Monoclinic SrClI from first principles

SrClI was derived from CaClI (P-1) by replacing Ca by Sr.

Method
VASP relaxed the cell in r2SCAN+D3(BJ), with PBE PAW potentials (Cl, Sr_sv, I), a 450 eV cutoff, Gaussian smearing of 0.02 eV. That geometry also served for the hybrid HSE06+D3(BJ) (VASP). A copy was also relaxed with rev-vdW-DF2 (Quantum ESPRESSO).

Computing times, on virtual CPUs of a shared Intel Xeon server
Method | k-points | One run
r2SCAN+D3(BJ) (VASP) | 6×4×6 | not given
r2SCAN+D3(BJ) (GPAW) | 6×4×6 | 7.6 min on 4 CPUs
rev-vdW-DF2 (Quantum ESPRESSO) | 6×4×6 | not given
r2SCAN+rVV10 (VASP) | 6×4×6 | not given
DSH (VASP) | 3×2×3 | not given
HSE06+D3(BJ) (VASP) | 4×3×4 | not given
One run is the wall time to compute the 6-atom cell from scratch, at fixed geometry with those k-points, plus any analysis of its bands, orbitals and charges, which differs between methods. One run of DSH (VASP) leaves out the run for its permittivity. Semilocal runs correct the energies, forces and stresses of HSE06+D3(BJ) (VASP) for a coarse k-mesh, and a single run's time leaves them out.

The cell's proportions changed by 41% as it relaxed. Spin-orbit coupling is left out of the properties listed below, though the crystal holds I. The formation energy's elemental references include the I2 molecule. The HSE06+D3(BJ) k-mesh is coarse, which can put its gap about 0.05 eV off.

Structure
data_SrClI
_symmetry_space_group_name_H-M 'C2/m'
_symmetry_Int_Tables_number 12
_cell_length_a 11.463
_cell_length_b 4.776
_cell_length_c 8.147
_cell_angle_alpha 90
_cell_angle_beta 103.14
_cell_angle_gamma 90
loop_
_atom_site_label
_atom_site_fract_x
_atom_site_fract_y
_atom_site_fract_z
Cl1 0.1321 0 0.4134
Sr1 0.6994 0 0.2614
I1 0.385 0 0.1606

Stability
At 0 K, rev-vdW-DF2 finds no imaginary vibration at the zone centre.

Properties
Band gap (eV): r2SCAN+D3(BJ) gives 4.97, HSE06+D3(BJ) gives 5.46, rev-vdW-DF2 gives 4.23
Formation energy (eV/atom): r2SCAN+D3(BJ) gives −2.535, rev-vdW-DF2 gives −2.369
Volume per atom (Å³): r2SCAN+D3(BJ) gives 36.20, rev-vdW-DF2 gives 36.07
Bulk modulus (GPa): r2SCAN+D3(BJ) gives 23, rev-vdW-DF2 gives 22

In r2SCAN+D3(BJ) the gap is indirect; the valence edge is mainly I p; the conduction edge is mainly Sr d. VdW-DF2 in the program VASP disagrees on the volume per atom, giving 38.86 Å³.